Relaxed structures: Sr2TiSnO6

Biaxial strain was applied to Sr2TiSnO6 in the (001) plane. Positive strain is tensile. The atoms and the rest of the lattice relaxed, so that the only stress is the imposed one.

Sr2TiSnO6 (I4/m), -2.4% biaxial strain in the (001) plane, relaxed in PBE (GPAW):
{"group": "I4/m", "cell": {"a": 5.514, "c": 8.259}, "sites": [["O", "4e", 0, 0, 0.255], ["O", "8h", 0.1944, 0.7069, 0.5], ["Sn", "2a", 0, 0, 0], ["Sr", "4d", 0, 0.5, 0.25], ["Ti", "2b", 0, 0, 0.5]]}

Sr2TiSnO6 (I4/m), -1.2% biaxial strain in the (001) plane, relaxed in PBE (GPAW):
{"group": "I4/m", "cell": {"a": 5.582, "c": 8.178}, "sites": [["O", "4e", 0, 0, 0.2554], ["O", "8h", 0.1991, 0.7112, 0.5], ["Sn", "2a", 0, 0, 0], ["Sr", "4d", 0, 0.5, 0.25], ["Ti", "2b", 0, 0, 0.5]]}

Sr2TiSnO6 (I4/m), +1.2% biaxial strain in the (001) plane, relaxed in PBE (GPAW):
{"group": "I4/m", "cell": {"a": 5.718, "c": 8.039}, "sites": [["O", "4e", 0, 0, 0.2561], ["O", "8h", 0.2073, 0.7186, 0.5], ["Sn", "2a", 0, 0, 0], ["Sr", "4d", 0, 0.5, 0.25], ["Ti", "2b", 0, 0, 0.5]]}

Sr2TiSnO6 (I4/m), +2.4% biaxial strain in the (001) plane, relaxed in PBE (GPAW):
{"group": "I4/m", "cell": {"a": 5.785, "c": 7.979}, "sites": [["O", "4e", 0, 0, 0.2565], ["O", "8h", 0.2108, 0.7216, 0.5], ["Sn", "2a", 0, 0, 0], ["Sr", "4d", 0, 0.5, 0.25], ["Ti", "2b", 0, 0, 0.5]]}

Sr2TiSnO6 (I4/m), +2.4% biaxial strain in the (001) plane, other dimensions held, relaxed in PBE (GPAW):
{"group": "I4/m", "cell": {"a": 5.785, "c": 8.105}, "sites": [["O", "4e", 0, 0, 0.2563], ["O", "8h", 0.2091, 0.7203, 0.5], ["Sn", "2a", 0, 0, 0], ["Sr", "4d", 0, 0.5, 0.25], ["Ti", "2b", 0, 0, 0.5]]}
